Relaxed structures: TiRu2IrO8

A uniaxial stress strained TiRu2IrO8 along [100]. Positive strain is tensile. Indices refer to the conventional cell of the ordered crystal (P2/m). The atoms and the rest of the lattice relaxed, so that the only stress is the imposed one.

TiRu2IrO8 (P2/m), -0.8% uniaxial strain along [100], relaxed in PBE (VASP):
{"group": "P2/m", "cell": {"a": 4.521, "b": 3.115, "c": 9.174, "beta": 90.0}, "sites": [["Ir", "1a", 0, 0, 0], ["O", "2m", 0.3049, 0, 0.6558], ["O", "2m", 0.3066, 0, 0.1537], ["O", "2n", 0.1958, 0.5, 0.9033], ["O", "2n", 0.1961, 0.5, 0.4043], ["Ru", "2n", 0.4982, 0.5, 0.2482], ["Ti", "1c", 0, 0, 0.5]]}

TiRu2IrO8 (P2/m), +0.8% uniaxial strain along [100], relaxed in PBE (VASP):
{"group": "P2/m", "cell": {"a": 4.594, "b": 3.109, "c": 9.075, "beta": 90.01}, "sites": [["Ir", "1a", 0, 0, 0], ["O", "2m", 0.3086, 0, 0.3459], ["O", "2m", 0.3095, 0, 0.8482], ["O", "2n", 0.1925, 0.5, 0.5976], ["O", "2n", 0.1933, 0.5, 0.0981], ["Ru", "2n", 0.4983, 0.5, 0.7521], ["Ti", "1c", 0, 0, 0.5]]}

TiRu2IrO8 (P2/m), +1.6% uniaxial strain along [100], relaxed in PBE (VASP):
{"group": "P2/m", "cell": {"a": 4.631, "b": 3.106, "c": 9.025, "beta": 90.01}, "sites": [["Ir", "1a", 0, 0, 0], ["O", "2m", 0.3104, 0, 0.3468], ["O", "2m", 0.3107, 0, 0.8492], ["O", "2n", 0.1908, 0.5, 0.5985], ["O", "2n", 0.1923, 0.5, 0.0987], ["Ru", "2n", 0.4984, 0.5, 0.7522], ["Ti", "1c", 0, 0, 0.5]]}

TiRu2IrO8 (P2/m), +1.6% uniaxial strain along [100], other dimensions held, relaxed in PBE (VASP):
{"group": "P2/m", "cell": {"a": 4.631, "b": 3.112, "c": 9.124, "beta": 90.0}, "sites": [["Ir", "1a", 0, 0, 0], ["O", "2m", 0.3092, 0, 0.8486], ["O", "2m", 0.3096, 0, 0.3459], ["O", "2n", 0.1918, 0.5, 0.5978], ["O", "2n", 0.1934, 0.5, 0.0981], ["Ru", "2n", 0.4982, 0.5, 0.7523], ["Ti", "1c", 0, 0, 0.5]]}
